Computed properties of Nb2ReTe6 (C2/m)

Nb2ReTe6 was modelled from Nb2MoTe6 (C2/m) by replacing Mo by Re.

The geometry is from r2SCAN+D3(BJ) (VASP, 450 eV cutoff) under symmetry constraints. Values from rev-vdW-DF2 (VASP) follow a separate relaxation.

Computing times, on virtual CPUs of a shared AMD EPYC server
Method | k-points | One run
r2SCAN+D3(BJ) (VASP) | 9×4×9 | not given
r2SCAN+D3(BJ) (GPAW) | 9×4×9 | 12 min on 8 CPUs
rev-vdW-DF2 (VASP) | 9×4×9 | not given
TM (VASP) | 9×4×9 | not given
One run is the wall time to compute the 9-atom cell from scratch, at fixed geometry with those k-points, plus any analysis of its bands, orbitals and charges, which differs between methods.

A machine-learned potential finds that this structure, once disturbed, distorts and gains at least 26 meV per atom. The density of states is a broadened average over interpolated bands, and can be 20% or more from the value at the Fermi level itself.

The crystal is monoclinic (C2/m). Its primitive cell in POSCAR format:
Nb2ReTe6
1.0
-3.5904 0 0
0 -8.2207 -0.0603
1.7952 3.3293 8.0723
Nb Re Te
2 1 6
Direct
0.3566 0.7211 0.7133
0.6434 0.2789 0.2867
0 0 0
0.1677 0.0552 0.3354
0.8323 0.9448 0.6646
0.1741 0.5651 0.3482
0.8259 0.4349 0.6518
0.4871 0.246 0.9743
0.5129 0.754 0.0257

Property | r2SCAN+D3(BJ) | rev-vdW-DF2
Formation energy (eV/atom) | −0.336 | −0.268
Volume per atom (Å³) | 26.39 | 26.22
Density of states at E_F (states/eV per atom) | 0.34 | 0.37

It has no band gap in r2SCAN+D3(BJ), and the states at the Fermi level are mainly Re d, Te p and Nb d.